Trigonal YAsTeSe from first principles

This crystal was modelled from YBiTeSe (R3m; itself made from BiSe by substitution) by replacing Bi by As.

Method
The geometry is from PBEsol (GPAW, 550 eV cutoff) under symmetry constraints.

Computing times, on virtual CPUs of a shared server
Method | k-points | One run
PBEsol (GPAW) | 11×11×11 | 3 min on 4 CPUs
r2SCAN+rVV10 (VASP) | 11×11×11 | not given
One run is the wall time to compute the 4-atom cell from scratch, at fixed geometry with those k-points, plus any analysis of its bands, orbitals and charges, which differs between methods.

A machine-learned potential finds that this structure, once disturbed, distorts and gains at least 167 meV per atom. The density of states is a broadened average over interpolated bands, and can be 20% or more from the value at the Fermi level itself. The Fermi velocity is from interpolated bands, which at times puts it 10 to 20% too low.

Structure
{"space_group": "R3m (No. 160, hexagonal axes)", "abc_angstrom": [4.331, 4.331, 19.517], "angles": [90, 90, 120], "sites": [["Se", "3a", 0, 0, 0.2644], ["Y", "3a", 0, 0, 0.5116], ["Te", "3a", 0, 0, 0.7568], ["As", "3a", 0, 0, 0.9672]]}

Properties
Property | PBEsol
Formation energy (eV/atom) | −0.640
Volume per atom (Å³) | 26.41
Density of states at E_F (states/eV per atom) | 0.37
Mean Fermi velocity (10⁵ m/s) | 3.9

It has no band gap in PBEsol. The machine-learned potential SevenNet-l3i5 has no result, as it relaxes the crystal to another structure.